Relaxed structures: Cs3KAg2P2

In Cs3KAg2P2, every P atom was replaced by As or Sb. Each began in the structure of Cs3KAg2P2, and the atoms and the lattice relaxed within its symmetry.

Cs3KAg2P2 (Pm), relaxed in HSE06 (our DFT code):
{"group": "Pm", "cell": {"a": 6.651, "b": 6.308, "c": 6.796, "beta": 106.56}, "sites": [["Ag", "2c", 0.4588, 0.2486, 0.8057], ["Cs", "1a", 0.0034, 0, 0.9986], ["Cs", "1a", 0.6527, 0, 0.3323], ["Cs", "1b", 0.927, 0.5, 0.6257], ["K", "1b", 0.2809, 0.5, 0.3044], ["P", "1a", 0.2307, 0, 0.564], ["P", "1b", 0.6716, 0.5, 0.0545]]}

Cs3KAg2P2 (Pm), relaxed in PBEsol (our DFT code):
{"group": "Pm", "cell": {"a": 6.5, "b": 6.12, "c": 6.718, "beta": 106.87}, "sites": [["Ag", "2c", 0.4608, 0.2482, 0.8054], ["Cs", "1a", 0.0038, 0, 0.9962], ["Cs", "1a", 0.653, 0, 0.3305], ["Cs", "1b", 0.9252, 0.5, 0.6284], ["K", "1b", 0.2769, 0.5, 0.3058], ["P", "1a", 0.2268, 0, 0.5602], ["P", "1b", 0.6768, 0.5, 0.059]]}

Cs3KAg2P2 (Pm), relaxed in LDA (VASP):
{"group": "Pm", "cell": {"a": 6.36, "b": 5.986, "c": 6.674, "beta": 107.02}, "sites": [["Ag", "2c", 0.4623, 0.2483, 0.8047], ["Cs", "1a", 0.0079, 0, 0.9961], ["Cs", "1a", 0.6535, 0, 0.3286], ["Cs", "1b", 0.9218, 0.5, 0.6295], ["K", "1b", 0.2716, 0.5, 0.3079], ["P", "1a", 0.2255, 0, 0.5561], ["P", "1b", 0.6791, 0.5, 0.0633]]}

Cs3KAg2P2 (Pm), relaxed in TPSS (VASP):
{"group": "Pm", "cell": {"a": 6.643, "b": 6.23, "c": 6.856, "beta": 106.62}, "sites": [["Ag", "2c", 0.4604, 0.2479, 0.8053], ["Cs", "1a", 0.0027, 0, 0.9963], ["Cs", "1a", 0.6508, 0, 0.329], ["Cs", "1b", 0.9273, 0.5, 0.6292], ["K", "1b", 0.2797, 0.5, 0.3079], ["P", "1a", 0.2277, 0, 0.5614], ["P", "1b", 0.6751, 0.5, 0.0566]]}

Cs3KAg2As2 (Pm), relaxed in HSE06 (our DFT code):
{"group": "Pm", "cell": {"a": 6.721, "b": 6.414, "c": 6.993, "beta": 106.35}, "sites": [["Ag", "2c", 0.4606, 0.2481, 0.8054], ["As", "1a", 0.2251, 0, 0.5571], ["As", "1b", 0.6787, 0.5, 0.0617], ["Cs", "1a", 0.0039, 0, 0.9956], ["Cs", "1a", 0.6517, 0, 0.327], ["Cs", "1b", 0.9262, 0.5, 0.6306], ["K", "1b", 0.2773, 0.5, 0.3081]]}

Cs3KAg2As2 (Pm), relaxed in PBEsol (our DFT code):
{"group": "Pm", "cell": {"a": 6.566, "b": 6.218, "c": 6.901, "beta": 106.6}, "sites": [["Ag", "2c", 0.4623, 0.2475, 0.8052], ["As", "1a", 0.2205, 0, 0.5528], ["As", "1b", 0.6837, 0.5, 0.0663], ["Cs", "1a", 0.0041, 0, 0.9928], ["Cs", "1a", 0.6515, 0, 0.3253], ["Cs", "1b", 0.924, 0.5, 0.6326], ["K", "1b", 0.2756, 0.5, 0.3106]]}

Cs3KAg2As2 (Pm), relaxed in TPSS (VASP):
{"group": "Pm", "cell": {"a": 6.709, "b": 6.346, "c": 7.059, "beta": 106.5}, "sites": [["Ag", "2c", 0.4621, 0.2469, 0.805], ["As", "1a", 0.2224, 0, 0.5545], ["As", "1b", 0.6811, 0.5, 0.0633], ["Cs", "1a", 0.0041, 0, 0.9929], ["Cs", "1a", 0.6502, 0, 0.3235], ["Cs", "1b", 0.9256, 0.5, 0.6338], ["K", "1b", 0.2765, 0.5, 0.3129]]}

Cs3KAg2Sb2 (Pm), relaxed in HSE06 (our DFT code):
{"group": "Pm", "cell": {"a": 6.902, "b": 6.718, "c": 7.421, "beta": 106.37}, "sites": [["Ag", "2c", 0.464, 0.2468, 0.8061], ["Cs", "1a", 0.0025, 0, 0.9895], ["Cs", "1a", 0.6487, 0, 0.3158], ["Cs", "1b", 0.9259, 0.5, 0.6381], ["K", "1b", 0.2717, 0.5, 0.3152], ["Sb", "1a", 0.222, 0, 0.5517], ["Sb", "1b", 0.6853, 0.5, 0.0682]]}

Cs3KAg2Sb2 (Pm), relaxed in PBEsol (our DFT code):
{"group": "Pm", "cell": {"a": 6.735, "b": 6.533, "c": 7.316, "beta": 106.75}, "sites": [["Ag", "2c", 0.4663, 0.2438, 0.8061], ["Cs", "1a", 0.0027, 0, 0.9863], ["Cs", "1a", 0.6457, 0, 0.3117], ["Cs", "1b", 0.9249, 0.5, 0.6417], ["K", "1b", 0.2731, 0.5, 0.3208], ["Sb", "1a", 0.2167, 0, 0.5463], ["Sb", "1b", 0.6883, 0.5, 0.0719]]}

Cs3KAg2Sb2 (Pm), relaxed in LDA (VASP):
{"group": "Pm", "cell": {"a": 6.567, "b": 6.384, "c": 7.264, "beta": 106.75}, "sites": [["Ag", "2c", 0.4681, 0.2426, 0.806], ["Cs", "1a", 0.0079, 0, 0.9861], ["Cs", "1a", 0.6454, 0, 0.309], ["Cs", "1b", 0.9201, 0.5, 0.642], ["K", "1b", 0.2703, 0.5, 0.3238], ["Sb", "1a", 0.2156, 0, 0.5429], ["Sb", "1b", 0.6886, 0.5, 0.0751]]}

Cs3KAg2Sb2 (Pm), relaxed in TPSS (VASP):
{"group": "Pm", "cell": {"a": 6.873, "b": 6.679, "c": 7.515, "beta": 106.81}, "sites": [["Ag", "2c", 0.4662, 0.243, 0.8062], ["Cs", "1a", 0.005, 0, 0.9865], ["Cs", "1a", 0.6466, 0, 0.3096], ["Cs", "1b", 0.9247, 0.5, 0.6429], ["K", "1b", 0.2708, 0.5, 0.3226], ["Sb", "1a", 0.2209, 0, 0.5488], ["Sb", "1b", 0.6835, 0.5, 0.0679]]}

Cs3KAg2As2 (Pm), held on the lattice of Cs3KAg2P2, relaxed in HSE06 (our DFT code):
{"group": "Pm", "cell": {"a": 6.652, "b": 6.308, "c": 6.797, "beta": 106.54}, "sites": [["Ag", "2c", 0.4613, 0.249, 0.8057], ["As", "1a", 0.2192, 0, 0.5532], ["As", "1b", 0.6879, 0.5, 0.0676], ["Cs", "1a", 0.0011, 0, 0.9956], ["Cs", "1a", 0.65, 0, 0.3323], ["Cs", "1b", 0.928, 0.5, 0.63], ["K", "1b", 0.2752, 0.5, 0.301]]}

Cs3KAg2As2 (Pm), held on the lattice of Cs3KAg2P2, relaxed in PBEsol (our DFT code):
{"group": "Pm", "cell": {"a": 6.5, "b": 6.12, "c": 6.718, "beta": 106.87}, "sites": [["Ag", "2c", 0.4627, 0.2485, 0.8054], ["As", "1a", 0.2143, 0, 0.5485], ["As", "1b", 0.6929, 0.5, 0.0726], ["Cs", "1a", 0.0012, 0, 0.9924], ["Cs", "1a", 0.6492, 0, 0.3307], ["Cs", "1b", 0.9262, 0.5, 0.6326], ["K", "1b", 0.2747, 0.5, 0.3034]]}

Cs3KAg2As2 (Pm), held on the lattice of Cs3KAg2P2, relaxed in r2SCAN (our DFT code):
{"group": "Pm", "cell": {"a": 6.556, "b": 6.234, "c": 6.871, "beta": 107.01}, "sites": [["Ag", "2c", 0.4631, 0.2485, 0.8049], ["As", "1a", 0.2197, 0, 0.5497], ["As", "1b", 0.6874, 0.5, 0.0706], ["Cs", "1a", 0.0058, 0, 0.9931], ["Cs", "1a", 0.6505, 0, 0.3276], ["Cs", "1b", 0.9237, 0.5, 0.6324], ["K", "1b", 0.2707, 0.5, 0.3077]]}

Cs3KAg2As2 (Pm), held on the lattice of Cs3KAg2P2, relaxed in TPSS (VASP):
{"group": "Pm", "cell": {"a": 6.644, "b": 6.231, "c": 6.855, "beta": 106.62}, "sites": [["Ag", "2c", 0.4625, 0.2481, 0.8053], ["As", "1a", 0.2159, 0, 0.5505], ["As", "1b", 0.6908, 0.5, 0.0696], ["Cs", "1a", 0.0007, 0, 0.9932], ["Cs", "1a", 0.6483, 0, 0.33], ["Cs", "1b", 0.9276, 0.5, 0.6323], ["K", "1b", 0.2758, 0.5, 0.3048]]}
